Relaxed structures: Ti3TaW4

Films of Ti3TaW4 with (100) faces were cut to different thicknesses. Each has the bulk's composition, and bare surfaces. Indices refer to the conventional cell of the ordered crystal (Cmm2). The in-plane lattice was held at the bulk's, and all atoms relaxed.

Ti3TaW4 (Cmm2), relaxed in PBEsol:
{"group": "Cmm2", "cell": {"a": 3.157, "b": 4.515, "c": 17.894}, "sites": [["Ta", "2a", 0, 0, 0.9982], ["Ti", "2a", 0, 0, 0.7469], ["Ti", "2b", 0, 0.5, 0.1314], ["Ti", "2b", 0, 0.5, 0.3762], ["W", "2a", 0, 0, 0.2536], ["W", "2a", 0, 0, 0.5007], ["W", "2b", 0, 0.5, 0.6225], ["W", "2b", 0, 0.5, 0.8706]]}

The (100) surface of Ti3TaW4 (Cmm2), 4.7 Å film, relaxed in r2SCAN:
24
Lattice="18.0354 0 0 0 4.5344 0 0 0 16.1569" pbc="T T F"
Ti 2.307 0 6.485
Ti 6.551 0 6.548
Ti 13.736 2.267 6.543
Ta 17.847 2.267 6.509
W 16.027 0 6.642
W 10.95 0 6.839
W 4.382 2.267 6.788
W 9.358 2.267 6.836
Ta 0.121 0 8.078
W 4.421 0 8.078
W 8.642 0 8.078
Ti 13.699 0 8.078
Ti 2.143 2.267 8.078
Ti 6.649 2.267 8.078
W 11.659 2.267 8.078
W 15.794 2.267 8.078
W 10.95 0 9.318
W 9.358 2.267 9.321
W 4.382 2.267 9.369
W 16.027 0 9.515
Ti 6.551 0 9.609
Ti 13.736 2.267 9.614
Ta 17.847 2.267 9.647
Ti 2.307 0 9.672

The (100) surface of Ti3TaW4 (Cmm2), 4.7 Å film, relaxed in PBEsol:
24
Lattice="17.8946 0 0 0 4.5146 0 0 0 16.1569" pbc="T T F"
Ti 2.309 0 6.512
Ta 17.74 2.257 6.545
Ti 6.501 0 6.556
Ti 13.61 2.257 6.56
W 15.87 0 6.67
W 10.861 0 6.828
W 4.367 2.257 6.765
W 9.261 2.257 6.827
Ta 0.129 0 8.078
W 4.397 0 8.078
W 8.574 0 8.078
Ti 13.575 0 8.078
Ti 2.179 2.257 8.078
Ti 6.582 2.257 8.078
W 11.542 2.257 8.078
W 15.663 2.257 8.078
W 10.861 0 9.329
W 9.261 2.257 9.33
W 4.367 2.257 9.392
W 15.87 0 9.487
Ti 2.309 0 9.645
Ti 6.501 0 9.601
Ti 13.61 2.257 9.597
Ta 17.74 2.257 9.612

The (100) surface of Ti3TaW4 (Cmm2), 6.3 Å film, relaxed in r2SCAN:
32
Lattice="18.0354 0 0 0 4.5344 0 0 0 17.7354" pbc="T T F"
Ti 2.359 0 6.445
Ta 17.82 2.267 6.443
Ti 6.705 0 6.531
Ti 13.578 2.267 6.485
W 15.922 0 6.639
W 11.277 0 6.756
W 4.457 2.267 6.763
W 9.05 2.267 6.752
Ta 0.017 0 8.042
W 9.028 0 8
Ti 2.232 2.267 8.021
W 11.283 2.267 8.002
W 15.748 2.267 8.039
W 4.502 0 8.05
Ti 13.539 0 8.071
Ti 6.768 2.267 8.062
Ti 2.232 0 9.714
Ti 6.768 0 9.673
W 11.283 0 9.733
W 15.748 0 9.697
Ta 0.017 2.267 9.694
W 4.502 2.267 9.685
W 9.028 2.267 9.735
Ti 13.539 2.267 9.664
W 4.457 0 10.972
W 9.05 0 10.984
W 11.277 2.267 10.979
W 15.922 2.267 11.096
Ti 6.705 2.267 11.204
Ti 13.578 0 11.25
Ta 17.82 0 11.293
Ti 2.359 2.267 11.291

The (100) surface of Ti3TaW4 (Cmm2), 6.3 Å film, relaxed in PBEsol:
32
Lattice="17.8946 0 0 0 4.5146 0 0 0 17.7354" pbc="T T F"
Ti 2.36 0 6.459
Ti 6.655 0 6.535
Ti 13.453 2.257 6.499
Ta 17.692 2.257 6.467
W 15.784 0 6.666
W 11.187 0 6.761
W 4.422 2.257 6.753
W 8.966 2.257 6.758
Ta 0.035 0 8.048
W 8.939 0 8.014
Ti 2.238 2.257 8.034
W 11.196 2.257 8.018
W 15.623 2.257 8.05
W 4.473 0 8.057
Ti 13.431 0 8.071
Ti 6.702 2.257 8.071
Ti 2.238 0 9.701
Ti 6.702 0 9.664
W 11.196 0 9.717
W 15.623 0 9.686
Ta 0.035 2.257 9.687
W 4.473 2.257 9.678
W 8.939 2.257 9.721
Ti 13.431 2.257 9.664
W 4.422 0 10.982
W 8.966 0 10.978
W 11.187 2.257 10.974
W 15.784 2.257 11.069
Ti 13.453 0 11.236
Ti 6.655 2.257 11.2
Ta 17.692 0 11.268
Ti 2.36 2.257 11.277

The (100) surface of Ti3TaW4 (Cmm2), 7.9 Å film, relaxed in r2SCAN:
40
Lattice="18.0354 0 0 0 4.5344 0 0 0 19.3138" pbc="T T F"
Ti 2.424 0 6.468
Ti 6.722 0 6.524
Ti 13.514 2.267 6.509
Ta 17.843 2.267 6.518
W 10.977 0 6.654
W 9.295 2.267 6.651
W 15.827 0 6.752
W 4.547 2.267 6.791
Ta 0.055 0 7.989
Ti 13.461 0 8.049
Ti 2.255 2.267 7.989
W 4.55 0 8.062
W 8.967 0 8.084
Ti 6.819 2.267 8.059
W 11.307 2.267 8.086
W 15.71 2.267 8.06
Ti 2.336 0 9.657
Ti 6.77 0 9.657
W 11.209 0 9.657
W 15.752 0 9.657
W 4.542 2.267 9.657
W 9.063 2.267 9.657
Ti 13.514 2.267 9.657
Ta 17.994 2.267 9.657
W 8.967 0 11.23
W 11.307 2.267 11.228
Ta 0.055 0 11.325
W 4.55 0 11.252
Ti 13.461 0 11.265
Ti 2.255 2.267 11.325
Ti 6.819 2.267 11.255
W 15.71 2.267 11.253
W 4.547 2.267 12.522
W 15.827 0 12.561
W 10.977 0 12.659
W 9.295 2.267 12.663
Ti 2.424 0 12.846
Ti 6.722 0 12.79
Ti 13.514 2.267 12.805
Ta 17.843 2.267 12.796

The (100) surface of Ti3TaW4 (Cmm2), 7.9 Å film, relaxed in PBEsol:
40
Lattice="17.8946 0 0 0 4.5146 0 0 0 19.3138" pbc="T T F"
Ti 2.397 0 6.503
Ti 13.41 2.257 6.533
Ta 17.732 2.257 6.542
Ti 6.665 0 6.55
W 10.911 0 6.682
W 9.201 2.257 6.68
W 15.688 0 6.766
W 4.5 2.257 6.798
Ta 0.054 0 8.003
Ti 13.369 0 8.046
Ti 2.25 2.257 8.01
W 4.512 0 8.074
W 8.886 0 8.095
Ti 6.751 2.257 8.055
W 11.228 2.257 8.097
W 15.59 2.257 8.068
Ti 2.318 0 9.657
Ti 6.713 0 9.657
W 11.127 0 9.657
W 15.63 0 9.657
W 4.506 2.257 9.657
W 8.987 2.257 9.657
Ti 13.411 2.257 9.657
Ta 17.859 2.257 9.657
W 4.512 0 11.24
W 8.886 0 11.219
W 11.228 2.257 11.217
W 15.59 2.257 11.246
Ta 0.054 0 11.311
Ti 13.369 0 11.268
Ti 2.25 2.257 11.304
Ti 6.751 2.257 11.259
W 15.688 0 12.548
W 4.5 2.257 12.516
W 10.911 0 12.632
W 9.201 2.257 12.634
Ti 2.397 0 12.811
Ti 6.665 0 12.763
Ti 13.41 2.257 12.78
Ta 17.732 2.257 12.772
